Orthorhombic SnW2SiO8 from first principles

This crystal was modelled from SiO2 (P42/mnm) by replacing 50% of the Si by Ge in an ordered pattern, then replacing 50% of the Si by Sn in an ordered pattern, then replacing Ge by W.

Structure relaxed by PBEsol in the program VASP. Also run on that structure: LAK (VASP). Relaxed separately: the machine-learned potential MACE-MPA-0.

Computing times, on virtual CPUs of a shared server
Method | k-points | Work | Runs | Total CPU time
PBEsol (VASP) | 8×8×8 | 5 cells of 12 atoms, relaxed | 43 | 4.7 h
LAK (VASP) | 8×8×8 | 2 cells of 12 atoms, fixed geometry | 9 | 48 min
MACE-MPA-0 | n/a | 5 cells of 12 atoms, relaxed, some with phonons and elastic constants | 154 | 1.7 min
This crystal was computed as one of a series. A total includes any relaxation, mostly from another method's geometry, and further runs for band edges, spin states, other properties or references, whose cells and meshes can differ.

The density of states is a broadened average over interpolated bands, and can be 20% or more from the value at the Fermi level itself.

Property | Method and value
Formation energy (eV/atom) | PBEsol gives −1.944
Volume per atom (Å³) | PBEsol gives 10.64, MACE-MPA-0 gives 11.39
Bulk modulus (GPa) | MACE-MPA-0 gives 204
Density of states within 0.4 eV of E_F (states/eV per atom) | PBEsol gives 0.44, LAK gives 0.38

It has no band gap in PBEsol, and the states at the Fermi level are mainly W d.

At 0 K, MACE-MPA-0 finds no imaginary vibration at the zone centre.

The crystal is orthorhombic (Imm2). Its primitive cell in POSCAR format:
SnW2SiO8
1.0
-3.246 -3.0972 3.176
-3.246 -3.0972 -3.176
3.246 -3.0972 3.176
O W Sn Si
8 2 1 1
Direct
0.7116 0.0062 0.2946
0.7066 0.4752 0.7686
0.1835 0.6003 0.7837
0.1798 0.0482 0.228
0.2884 0.0062 0.7178
0.2934 0.4752 0.1818
0.8165 0.9672 0.7837
0.8202 0.4079 0.228
0.5 0.2431 0.7431
0 0.5112 0.5112
0.5 0.7494 0.2494
0 0.0101 0.0101